Relaxed structures: Ag3Al5

In Ag3Al5, every Ag atom was replaced by Cu, Ru or Rh. Each began in the structure of Ag3Al5, and the atoms and the lattice relaxed within its symmetry.

Ag3Al5 (P-6m2), relaxed in PBEsol (our DFT code):
{"group": "P-6m2", "cell": {"a": 2.88, "c": 18.149}, "sites": [["Ag", "1e", "2/3", "1/3", 0], ["Ag", "2i", "2/3", "1/3", 0.2439], ["Al", "1f", "2/3", "1/3", 0.5], ["Al", "2h", "1/3", "2/3", 0.1222], ["Al", "2h", "1/3", "2/3", 0.3701]]}

Ag3Al5 (P-6m2), relaxed in optB86b-vdW (VASP):
{"group": "P-6m2", "cell": {"a": 2.895, "c": 18.337}, "sites": [["Ag", "1e", "2/3", "1/3", 0], ["Ag", "2i", "2/3", "1/3", 0.244], ["Al", "1f", "2/3", "1/3", 0.5], ["Al", "2h", "1/3", "2/3", 0.1222], ["Al", "2h", "1/3", "2/3", 0.3705]]}

Ag3Al5 (P-6m2), relaxed in BEEF-vdW (VASP):
{"group": "P-6m2", "cell": {"a": 2.915, "c": 18.59}, "sites": [["Ag", "1e", "2/3", "1/3", 0], ["Ag", "2i", "2/3", "1/3", 0.2469], ["Al", "1f", "2/3", "1/3", 0.5], ["Al", "2h", "1/3", "2/3", 0.1235], ["Al", "2h", "1/3", "2/3", 0.3742]]}

Ag3Al5 (P-6m2), relaxed in rSCAN (VASP):
{"group": "P-6m2", "cell": {"a": 2.878, "c": 18.283}, "sites": [["Ag", "1e", "2/3", "1/3", 0], ["Ag", "2i", "2/3", "1/3", 0.2454], ["Al", "1f", "2/3", "1/3", 0.5], ["Al", "2h", "1/3", "2/3", 0.1229], ["Al", "2h", "1/3", "2/3", 0.3724]]}

Ag3Al5 (P-6m2), relaxed in HSE06 (our DFT code):
{"group": "P-6m2", "cell": {"a": 2.891, "c": 18.468}, "sites": [["Ag", "1e", "2/3", "1/3", 0], ["Ag", "2i", "2/3", "1/3", 0.2442], ["Al", "1f", "2/3", "1/3", 0.5], ["Al", "2h", "1/3", "2/3", 0.1224], ["Al", "2h", "1/3", "2/3", 0.3717]]}

Ag3Al5 (P-6m2), relaxed in LDA (SIESTA):
{"group": "P-6m2", "cell": {"a": 2.859, "c": 18.019}, "sites": [["Ag", "1e", "2/3", "1/3", 0], ["Ag", "2i", "2/3", "1/3", 0.2449], ["Al", "1f", "2/3", "1/3", 0.5], ["Al", "2h", "1/3", "2/3", 0.1226], ["Al", "2h", "1/3", "2/3", 0.3707]]}

Cu3Al5 (P-6m2), relaxed in r2SCAN (our DFT code):
{"group": "P-6m2", "cell": {"a": 2.759, "c": 16.946}, "sites": [["Al", "1f", "2/3", "1/3", 0.5], ["Al", "2h", "1/3", "2/3", 0.1191], ["Al", "2h", "1/3", "2/3", 0.3594], ["Cu", "1e", "2/3", "1/3", 0], ["Cu", "2i", "2/3", "1/3", 0.2376]]}

Cu3Al5 (P-6m2), relaxed in PBEsol (our DFT code):
{"group": "P-6m2", "cell": {"a": 2.766, "c": 16.91}, "sites": [["Al", "1f", "2/3", "1/3", 0.5], ["Al", "2h", "1/3", "2/3", 0.1187], ["Al", "2h", "1/3", "2/3", 0.3581], ["Cu", "1e", "2/3", "1/3", 0], ["Cu", "2i", "2/3", "1/3", 0.2367]]}

Cu3Al5 (P-6m2), relaxed in optB86b-vdW (VASP):
{"group": "P-6m2", "cell": {"a": 2.785, "c": 17.04}, "sites": [["Al", "1f", "2/3", "1/3", 0.5], ["Al", "2h", "1/3", "2/3", 0.1187], ["Al", "2h", "1/3", "2/3", 0.3584], ["Cu", "1e", "2/3", "1/3", 0], ["Cu", "2i", "2/3", "1/3", 0.2367]]}

Cu3Al5 (P-6m2), relaxed in BEEF-vdW (VASP):
{"group": "P-6m2", "cell": {"a": 2.792, "c": 17.2}, "sites": [["Al", "1f", "2/3", "1/3", 0.5], ["Al", "2h", "1/3", "2/3", 0.1195], ["Al", "2h", "1/3", "2/3", 0.3609], ["Cu", "1e", "2/3", "1/3", 0], ["Cu", "2i", "2/3", "1/3", 0.2384]]}

Cu3Al5 (P-6m2), relaxed in rSCAN (VASP):
{"group": "P-6m2", "cell": {"a": 2.758, "c": 16.971}, "sites": [["Al", "1f", "2/3", "1/3", 0.5], ["Al", "2h", "1/3", "2/3", 0.1189], ["Al", "2h", "1/3", "2/3", 0.359], ["Cu", "1e", "2/3", "1/3", 0], ["Cu", "2i", "2/3", "1/3", 0.2371]]}

Cu3Al5 (P-6m2), relaxed in HSE06 (our DFT code):
{"group": "P-6m2", "cell": {"a": 2.771, "c": 17.259}, "sites": [["Al", "1f", "2/3", "1/3", 0.5], ["Al", "2h", "1/3", "2/3", 0.1189], ["Al", "2h", "1/3", "2/3", 0.3597], ["Cu", "1e", "2/3", "1/3", 0], ["Cu", "2i", "2/3", "1/3", 0.237]]}

Ru3Al5 (P-6m2), relaxed in PBEsol (our DFT code):
{"group": "P-6m2", "cell": {"a": 2.868, "c": 16.181}, "sites": [["Al", "1f", "2/3", "1/3", 0.5], ["Al", "2h", "1/3", "2/3", 0.1192], ["Al", "2h", "1/3", "2/3", 0.3563], ["Ru", "1e", "2/3", "1/3", 0], ["Ru", "2i", "2/3", "1/3", 0.2396]]}

Ru3Al5 (P-6m2), relaxed in optB86b-vdW (VASP):
{"group": "P-6m2", "cell": {"a": 2.89, "c": 16.189}, "sites": [["Al", "1f", "2/3", "1/3", 0.5], ["Al", "2h", "1/3", "2/3", 0.119], ["Al", "2h", "1/3", "2/3", 0.3562], ["Ru", "1e", "2/3", "1/3", 0], ["Ru", "2i", "2/3", "1/3", 0.2394]]}

Ru3Al5 (P-6m2), relaxed in BEEF-vdW (VASP):
{"group": "P-6m2", "cell": {"a": 2.902, "c": 16.267}, "sites": [["Al", "1f", "2/3", "1/3", 0.5], ["Al", "2h", "1/3", "2/3", 0.1195], ["Al", "2h", "1/3", "2/3", 0.3577], ["Ru", "1e", "2/3", "1/3", 0], ["Ru", "2i", "2/3", "1/3", 0.2404]]}

Ru3Al5 (P-6m2), relaxed in rSCAN (VASP):
{"group": "P-6m2", "cell": {"a": 2.883, "c": 16.104}, "sites": [["Al", "1f", "2/3", "1/3", 0.5], ["Al", "2h", "1/3", "2/3", 0.1191], ["Al", "2h", "1/3", "2/3", 0.3566], ["Ru", "1e", "2/3", "1/3", 0], ["Ru", "2i", "2/3", "1/3", 0.2399]]}

Ru3Al5 (P-6m2), relaxed in HSE06 (our DFT code):
{"group": "P-6m2", "cell": {"a": 2.884, "c": 16.019}, "sites": [["Al", "1f", "2/3", "1/3", 0.5], ["Al", "2h", "1/3", "2/3", 0.1182], ["Al", "2h", "1/3", "2/3", 0.3544], ["Ru", "1e", "2/3", "1/3", 0], ["Ru", "2i", "2/3", "1/3", 0.2386]]}

Rh3Al5 (P-6m2), relaxed in PBEsol (our DFT code):
{"group": "P-6m2", "cell": {"a": 2.901, "c": 15.92}, "sites": [["Al", "1f", "2/3", "1/3", 0.5], ["Al", "2h", "1/3", "2/3", 0.1196], ["Al", "2h", "1/3", "2/3", 0.3571], ["Rh", "1e", "2/3", "1/3", 0], ["Rh", "2i", "2/3", "1/3", 0.2395]]}

Rh3Al5 (P-6m2), relaxed in optB86b-vdW (VASP):
{"group": "P-6m2", "cell": {"a": 2.925, "c": 15.927}, "sites": [["Al", "1f", "2/3", "1/3", 0.5], ["Al", "2h", "1/3", "2/3", 0.1195], ["Al", "2h", "1/3", "2/3", 0.3569], ["Rh", "1e", "2/3", "1/3", 0], ["Rh", "2i", "2/3", "1/3", 0.2394]]}

Rh3Al5 (P-6m2), relaxed in BEEF-vdW (VASP):
{"group": "P-6m2", "cell": {"a": 2.941, "c": 16.018}, "sites": [["Al", "1f", "2/3", "1/3", 0.5], ["Al", "2h", "1/3", "2/3", 0.12], ["Al", "2h", "1/3", "2/3", 0.3586], ["Rh", "1e", "2/3", "1/3", 0], ["Rh", "2i", "2/3", "1/3", 0.2404]]}

Rh3Al5 (P-6m2), relaxed in rSCAN (VASP):
{"group": "P-6m2", "cell": {"a": 2.911, "c": 15.869}, "sites": [["Al", "1f", "2/3", "1/3", 0.5], ["Al", "2h", "1/3", "2/3", 0.1199], ["Al", "2h", "1/3", "2/3", 0.3579], ["Rh", "1e", "2/3", "1/3", 0], ["Rh", "2i", "2/3", "1/3", 0.2402]]}

Rh3Al5 (P-6m2), relaxed in HSE06 (our DFT code):
{"group": "P-6m2", "cell": {"a": 2.942, "c": 15.644}, "sites": [["Al", "1f", "2/3", "1/3", 0.5], ["Al", "2h", "1/3", "2/3", 0.1188], ["Al", "2h", "1/3", "2/3", 0.3539], ["Rh", "1e", "2/3", "1/3", 0], ["Rh", "2i", "2/3", "1/3", 0.2378]]}

Rh3Al5 (P-6m2), relaxed in LDA (SIESTA):
{"group": "P-6m2", "cell": {"a": 2.875, "c": 15.859}, "sites": [["Al", "1f", "2/3", "1/3", 0.5], ["Al", "2h", "1/3", "2/3", 0.1197], ["Al", "2h", "1/3", "2/3", 0.3578], ["Rh", "1e", "2/3", "1/3", 0], ["Rh", "2i", "2/3", "1/3", 0.2396]]}

Cu3Al5 (P-6m2), held on the lattice of Ag3Al5, relaxed in r2SCAN (our DFT code):
{"group": "P-6m2", "cell": {"a": 2.88, "c": 18.247}, "sites": [["Al", "1f", "2/3", "1/3", 0.5], ["Al", "2h", "1/3", "2/3", 0.115], ["Al", "2h", "1/3", "2/3", 0.3485], ["Cu", "1e", "2/3", "1/3", 0], ["Cu", "2i", "2/3", "1/3", 0.2292]]}

Cu3Al5 (P-6m2), held on the lattice of Ag3Al5, relaxed in PBEsol (our DFT code):
{"group": "P-6m2", "cell": {"a": 2.88, "c": 18.149}, "sites": [["Al", "1f", "2/3", "1/3", 0.5], ["Al", "2h", "1/3", "2/3", 0.1144], ["Al", "2h", "1/3", "2/3", 0.3466], ["Cu", "1e", "2/3", "1/3", 0], ["Cu", "2i", "2/3", "1/3", 0.2279]]}

Cu3Al5 (P-6m2), held on the lattice of Ag3Al5, relaxed in optB86b-vdW (VASP):
{"group": "P-6m2", "cell": {"a": 2.895, "c": 18.343}, "sites": [["Al", "1f", "2/3", "1/3", 0.5], ["Al", "2h", "1/3", "2/3", 0.114], ["Al", "2h", "1/3", "2/3", 0.346], ["Cu", "1e", "2/3", "1/3", 0], ["Cu", "2i", "2/3", "1/3", 0.2272]]}

Cu3Al5 (P-6m2), held on the lattice of Ag3Al5, relaxed in BEEF-vdW (VASP):
{"group": "P-6m2", "cell": {"a": 2.916, "c": 18.587}, "sites": [["Al", "1f", "2/3", "1/3", 0.5], ["Al", "2h", "1/3", "2/3", 0.1159], ["Al", "2h", "1/3", "2/3", 0.352], ["Cu", "1e", "2/3", "1/3", 0], ["Cu", "2i", "2/3", "1/3", 0.231]]}

Cu3Al5 (P-6m2), held on the lattice of Ag3Al5, relaxed in rSCAN (VASP):
{"group": "P-6m2", "cell": {"a": 2.878, "c": 18.283}, "sites": [["Al", "1f", "2/3", "1/3", 0.5], ["Al", "2h", "1/3", "2/3", 0.1145], ["Al", "2h", "1/3", "2/3", 0.3469], ["Cu", "1e", "2/3", "1/3", 0], ["Cu", "2i", "2/3", "1/3", 0.2283]]}

Cu3Al5 (P-6m2), held on the lattice of Ag3Al5, relaxed in HSE06 (our DFT code):
{"group": "P-6m2", "cell": {"a": 2.891, "c": 18.474}, "sites": [["Al", "1f", "2/3", "1/3", 0.5], ["Al", "2h", "1/3", "2/3", 0.1157], ["Al", "2h", "1/3", "2/3", 0.3523], ["Cu", "1e", "2/3", "1/3", 0], ["Cu", "2i", "2/3", "1/3", 0.23]]}
